Relaxed structures: Ti2VMo2

The outermost plane of Ti on both faces of a (0001) film of Ti2VMo2 was replaced by Sc, Nb or Hf. The film has 15 atoms in its cell. They relaxed, at the in-plane lattice that an earlier step gave it.

A (0001) film of Ti2VMo2, about 14 Å thick (on the ordered crystal's own axes), relaxed in PBEsol:
15
Lattice="4.3791 0 0 -2.1895 3.7924 0 0 0 25.429" pbc="T T F"
Ti 0 0 6.605
Mo 0 2.528 7.414
V 2.19 1.264 8.222
Mo 0 0 9.142
Ti 0 2.528 9.919
Ti 2.19 1.264 10.991
Mo 0 0 11.757
V 0 2.528 12.715
Mo 2.19 1.264 13.672
Ti 0 0 14.438
Ti 0 2.528 15.51
Mo 2.19 1.264 16.287
V 0 0 17.207
Mo 0 2.528 18.015
Ti 2.19 1.264 18.824

A (0001) film of Ti2VMo2, about 14 Å thick (on the ordered crystal's own axes), relaxed in r2SCAN:
15
Lattice="4.3791 0 0 -2.1895 3.7924 0 0 0 25.429" pbc="T T F"
Ti 0 0 6.5
Mo 0 2.528 7.317
V 2.19 1.264 8.152
Mo 0 0 9.079
Ti 0 2.528 9.851
Ti 2.19 1.264 10.977
Mo 0 0 11.735
V 0 2.528 12.715
Mo 2.19 1.264 13.694
Ti 0 0 14.452
Ti 0 2.528 15.578
Mo 2.19 1.264 16.35
V 0 0 17.277
Mo 0 2.528 18.112
Ti 2.19 1.264 18.929

A (0001) film of Ti2VMo2, about 14 Å thick (on the ordered crystal's own axes), with Sc for the outermost Ti, relaxed in PBEsol:
15
Lattice="4.3791 0 0 -2.1895 3.7924 0 0 0 25.2202" pbc="T T F"
Sc 0 0 6.223
Mo 0 2.528 7.383
V 2.19 1.264 8.144
Mo 0 0 9.031
Ti 0 2.528 9.816
Ti 2.19 1.264 10.917
Mo 0 0 11.656
V 0 2.528 12.61
Mo 2.19 1.264 13.564
Ti 0 0 14.303
Ti 0 2.528 15.405
Mo 2.19 1.264 16.189
V 0 0 17.076
Mo 0 2.528 17.838
Sc 2.19 1.264 18.998

A (0001) film of Ti2VMo2, about 14 Å thick (on the ordered crystal's own axes), with Sc for the outermost Ti, relaxed in r2SCAN:
15
Lattice="4.3791 0 0 -2.1895 3.7924 0 0 0 25.2202" pbc="T T F"
Sc 0 0 6.117
Mo 0 2.528 7.284
V 2.19 1.264 8.078
Mo 0 0 8.977
Ti 0 2.528 9.749
Ti 2.19 1.264 10.904
Mo 0 0 11.634
V 0 2.528 12.61
Mo 2.19 1.264 13.586
Ti 0 0 14.316
Ti 0 2.528 15.471
Mo 2.19 1.264 16.244
V 0 0 17.142
Mo 0 2.528 17.936
Sc 2.19 1.264 19.103

A (0001) film of Ti2VMo2, about 14 Å thick (on the ordered crystal's own axes), with Nb for the outermost Ti, relaxed in PBEsol:
15
Lattice="4.3791 0 0 -2.1895 3.7924 0 0 0 25.2202" pbc="T T F"
Nb 0 0 6.483
Mo 0 2.528 7.291
V 2.19 1.264 8.095
Mo 0 0 9.03
Ti 0 2.528 9.841
Ti 2.19 1.264 10.886
Mo 0 0 11.657
V 0 2.528 12.61
Mo 2.19 1.264 13.563
Ti 0 0 14.334
Ti 0 2.528 15.379
Mo 2.19 1.264 16.19
V 0 0 17.125
Mo 0 2.528 17.929
Nb 2.19 1.264 18.737

A (0001) film of Ti2VMo2, about 14 Å thick (on the ordered crystal's own axes), with Nb for the outermost Ti, relaxed in r2SCAN:
15
Lattice="4.3791 0 0 -2.1895 3.7924 0 0 0 25.2202" pbc="T T F"
Nb 0 0 6.373
Mo 0 2.528 7.196
V 2.19 1.264 8.023
Mo 0 0 8.964
Ti 0 2.528 9.777
Ti 2.19 1.264 10.875
Mo 0 0 11.632
V 0 2.528 12.61
Mo 2.19 1.264 13.589
Ti 0 0 14.345
Ti 0 2.528 15.443
Mo 2.19 1.264 16.256
V 0 0 17.197
Mo 0 2.528 18.025
Nb 2.19 1.264 18.848

A (0001) film of Ti2VMo2, about 14 Å thick (on the ordered crystal's own axes), with Hf for the outermost Ti, relaxed in PBEsol:
15
Lattice="4.3791 0 0 -2.1895 3.7924 0 0 0 25.2202" pbc="T T F"
Hf 0 0 6.333
Mo 0 2.528 7.318
V 2.19 1.264 8.107
Mo 0 0 9.047
Ti 0 2.528 9.811
Ti 2.19 1.264 10.894
Mo 0 0 11.66
V 0 2.528 12.61
Mo 2.19 1.264 13.56
Ti 0 0 14.326
Ti 0 2.528 15.409
Mo 2.19 1.264 16.173
V 0 0 17.113
Mo 0 2.528 17.902
Hf 2.19 1.264 18.887

A (0001) film of Ti2VMo2, about 14 Å thick (on the ordered crystal's own axes), with Hf for the outermost Ti, relaxed in r2SCAN:
15
Lattice="4.3791 0 0 -2.1895 3.7924 0 0 0 25.2202" pbc="T T F"
Hf 0 0 6.225
Mo 0 2.528 7.224
V 2.19 1.264 8.033
Mo 0 0 8.984
Ti 0 2.528 9.749
Ti 2.19 1.264 10.88
Mo 0 0 11.639
V 0 2.528 12.61
Mo 2.19 1.264 13.581
Ti 0 0 14.34
Ti 0 2.528 15.471
Mo 2.19 1.264 16.236
V 0 0 17.187
Mo 0 2.528 17.997
Hf 2.19 1.264 18.995
